Relaxed structures: IrPt2PdSi4

In IrPt2PdSi4, every Ir atom was replaced by Co, Ni or Ru. Each began in the structure of IrPt2PdSi4, and the atoms and the lattice relaxed within its symmetry.

CoPt2PdSi4 (Pm), relaxed in r2SCAN (VASP):
{"group": "Pm", "cell": {"a": 5.415, "b": 3.5, "c": 5.942, "beta": 90.45}, "sites": [["Co", "1b", 0.4975, 0.5, 0.6987], ["Pd", "1a", 0.9973, 0, 0.193], ["Pt", "1a", 0.5012, 0, 0.3135], ["Pt", "1b", 0.9966, 0.5, 0.8018], ["Si", "1a", 0.2001, 0, 0.5946], ["Si", "1a", 0.6624, 0, 0.9051], ["Si", "1b", 0.3376, 0.5, 0.0641], ["Si", "1b", 0.8072, 0.5, 0.4293]]}

CoPt2PdSi4 (Pm), relaxed in PBEsol (VASP):
{"group": "Pm", "cell": {"a": 5.395, "b": 3.489, "c": 5.907, "beta": 90.42}, "sites": [["Co", "1b", 0.4953, 0.5, 0.6967], ["Pd", "1a", 0.9998, 0, 0.1918], ["Pt", "1a", 0.5032, 0, 0.314], ["Pt", "1b", 0.9935, 0.5, 0.8044], ["Si", "1a", 0.2002, 0, 0.5962], ["Si", "1a", 0.6626, 0, 0.903], ["Si", "1b", 0.3362, 0.5, 0.0658], ["Si", "1b", 0.8092, 0.5, 0.4281]]}

CoPt2PdSi4 (Pm), relaxed in LDA (SIESTA):
{"group": "Pm", "cell": {"a": 5.381, "b": 3.462, "c": 5.883, "beta": 90.41}, "sites": [["Co", "1b", 0.4952, 0.5, 0.6963], ["Pd", "1a", 0.9996, 0, 0.1913], ["Pt", "1a", 0.5032, 0, 0.3146], ["Pt", "1b", 0.9931, 0.5, 0.8058], ["Si", "1a", 0.2004, 0, 0.5964], ["Si", "1a", 0.6612, 0, 0.9021], ["Si", "1b", 0.337, 0.5, 0.0652], ["Si", "1b", 0.8103, 0.5, 0.4283]]}

NiPt2PdSi4 (Pm), relaxed in r2SCAN (VASP):
{"group": "Pm", "cell": {"a": 5.467, "b": 3.525, "c": 5.919, "beta": 90.26}, "sites": [["Ni", "1b", 0.4982, 0.5, 0.6964], ["Pd", "1a", 0.9981, 0, 0.1923], ["Pt", "1a", 0.5011, 0, 0.3156], ["Pt", "1b", 0.9983, 0.5, 0.803], ["Si", "1a", 0.1911, 0, 0.5907], ["Si", "1a", 0.6676, 0, 0.9079], ["Si", "1b", 0.336, 0.5, 0.0673], ["Si", "1b", 0.8097, 0.5, 0.4268]]}

NiPt2PdSi4 (Pm), relaxed in LDA (SIESTA):
{"group": "Pm", "cell": {"a": 5.421, "b": 3.498, "c": 5.848, "beta": 90.25}, "sites": [["Ni", "1b", 0.495, 0.5, 0.6936], ["Pd", "1a", 0.001, 0, 0.1899], ["Pt", "1a", 0.5039, 0, 0.318], ["Pt", "1b", 0.9943, 0.5, 0.8068], ["Si", "1a", 0.191, 0, 0.5935], ["Si", "1a", 0.6656, 0, 0.9042], ["Si", "1b", 0.3359, 0.5, 0.0694], ["Si", "1b", 0.8132, 0.5, 0.4245]]}

RuPt2PdSi4 (Pm), relaxed in r2SCAN (VASP):
{"group": "Pm", "cell": {"a": 5.481, "b": 3.5, "c": 6.113, "beta": 90.55}, "sites": [["Pd", "1a", 0.9965, 0, 0.1987], ["Pt", "1a", 0.498, 0, 0.3019], ["Pt", "1b", 0.9975, 0.5, 0.8009], ["Ru", "1b", 0.498, 0.5, 0.698], ["Si", "1a", 0.1968, 0, 0.5878], ["Si", "1a", 0.6685, 0, 0.918], ["Si", "1b", 0.3339, 0.5, 0.0654], ["Si", "1b", 0.8107, 0.5, 0.4293]]}

RuPt2PdSi4 (Pm), relaxed in PBEsol (VASP):
{"group": "Pm", "cell": {"a": 5.458, "b": 3.484, "c": 6.08, "beta": 90.48}, "sites": [["Pd", "1a", 0.9997, 0, 0.1967], ["Pt", "1a", 0.5006, 0, 0.3033], ["Pt", "1b", 0.9947, 0.5, 0.8034], ["Ru", "1b", 0.4959, 0.5, 0.6965], ["Si", "1a", 0.1953, 0, 0.5878], ["Si", "1a", 0.6693, 0, 0.9174], ["Si", "1b", 0.3324, 0.5, 0.0669], ["Si", "1b", 0.8121, 0.5, 0.4281]]}

RuPt2PdSi4 (Pm), relaxed in LDA (SIESTA):
{"group": "Pm", "cell": {"a": 5.451, "b": 3.452, "c": 6.065, "beta": 90.41}, "sites": [["Pd", "1a", 0.9996, 0, 0.1957], ["Pt", "1a", 0.5004, 0, 0.3037], ["Pt", "1b", 0.9948, 0.5, 0.8052], ["Ru", "1b", 0.4961, 0.5, 0.6956], ["Si", "1a", 0.1938, 0, 0.5867], ["Si", "1a", 0.6693, 0, 0.918], ["Si", "1b", 0.3324, 0.5, 0.0669], ["Si", "1b", 0.8136, 0.5, 0.4283]]}
